Relaxed structures: SiP

In SiP, every Si atom was replaced by Ge or Sn. Each began in the structure of SiP, and the atoms and the lattice relaxed within its symmetry.

SiP (R-3m), relaxed in BEEF-vdW (VASP):
{"group": "R-3m", "cell": {"a": 3.545, "c": 23.936}, "sites": [["P", "6c", 0, 0, 0.2427], ["Si", "6c", 0, 0, 0.049]]}

GeP (R-3m), relaxed in LDA (VASP):
{"group": "R-3m", "cell": {"a": 3.618, "c": 21.936}, "sites": [["Ge", "6c", 0, 0, 0.0559], ["P", "6c", 0, 0, 0.2288]]}

GeP (R-3m), relaxed in BEEF-vdW (VASP):
{"group": "R-3m", "cell": {"a": 3.678, "c": 24.193}, "sites": [["Ge", "6c", 0, 0, 0.0516], ["P", "6c", 0, 0, 0.238]]}

SnP (R-3m), relaxed in LDA (VASP):
{"group": "R-3m", "cell": {"a": 3.903, "c": 23.28}, "sites": [["P", "6c", 0, 0, 0.2224], ["Sn", "6c", 0, 0, 0.0609]]}

SnP (R-3m), relaxed in BEEF-vdW (VASP):
{"group": "R-3m", "cell": {"a": 3.988, "c": 25.042}, "sites": [["P", "6c", 0, 0, 0.2293], ["Sn", "6c", 0, 0, 0.0582]]}

GeP (R-3m), held on the lattice of SiP, relaxed in rev-vdW-DF2 (Quantum ESPRESSO):
{"group": "R-3m", "cell": {"a": 3.54, "c": 22.57}, "sites": [["Ge", "6c", 0, 0, 0.0546], ["P", "6c", 0, 0, 0.2296]]}

GeP (R-3m), held on the lattice of SiP, relaxed in BEEF-vdW (VASP):
{"group": "R-3m", "cell": {"a": 3.545, "c": 23.931}, "sites": [["Ge", "6c", 0, 0, 0.0521], ["P", "6c", 0, 0, 0.2352]]}
